ScNbO4 (Pmn21)

ScNbO4 was derived from YNbO4 (Pmn21; itself made from ZrO2 by substitution) by replacing Y by Sc.

PBEsol: plane-wave DFT (GPAW), gave the structure
r2SCAN0: hybrid DFT (VASP), at the PBEsol geometry
MACE-MPA-0: machine-learned potential, relaxed for itself
LAK: meta-GGA DFT (VASP), at the PBEsol geometry

Computing times, on virtual CPUs of a shared server
Method | k-points | One run
PBEsol (GPAW) | 8×4×5 | 3.4 min on 6 CPUs
LAK (VASP) | 8×4×5 | not given
r2SCAN0 (VASP) | 4×2×3 | not given
MACE-MPA-0 | n/a | under 1 s on 1 CPU
One run is the wall time to compute the 12-atom cell from scratch, at fixed geometry with those k-points, plus any analysis of its bands, orbitals and charges, which differs between methods.

The r2SCAN0 k-mesh misses a band edge, which was reached by a step of 0.08 eV along the PBEsol bands. In PBEsol, the valence edge lies off the points of symmetry and was only roughly located, which at times puts the hole mass 10% or more off.

Property | Method and value
Band gap (eV) | PBEsol gives 2.65, r2SCAN0 gives 5.00, LAK gives 3.07
Formation energy (eV/atom) | PBEsol gives −3.056, MACE-MPA-0 gives −3.046
Volume per atom (Å³) | PBEsol gives 11.28, MACE-MPA-0 gives 12.05
Bulk modulus (GPa) | MACE-MPA-0 gives 103
Harmonic-mean hole mass (m_e) | PBEsol gives 2.23

In PBEsol the gap is nearly direct; the valence edge is mainly O p; the conduction edge is mainly Nb d. Local-orbital revPBE in the program SIESTA has no result, as it relaxes the parent to another structure.

At 0 K, MACE-MPA-0 finds no imaginary vibration in a supercell of 48 atoms.

data_ScNbO4
_symmetry_space_group_name_H-M 'Pmn21'
_symmetry_Int_Tables_number 31
_cell_length_a 3.385
_cell_length_b 7.541
_cell_length_c 5.302
_cell_angle_alpha 90
_cell_angle_beta 90
_cell_angle_gamma 90
loop_
_atom_site_label
_atom_site_fract_x
_atom_site_fract_y
_atom_site_fract_z
O1 0 0.6741 0.1252
O2 0 0.5929 0.6412
O3 0 0.1002 0.8602
O4 0 0.1203 0.3917
Sc1 0 0.4232 0.3491
Nb1 0 0.9163 0.1327

Sc has 7 O at 2.01 to 2.36 Å; Nb has 7 O at 1.83 to 2.14 Å.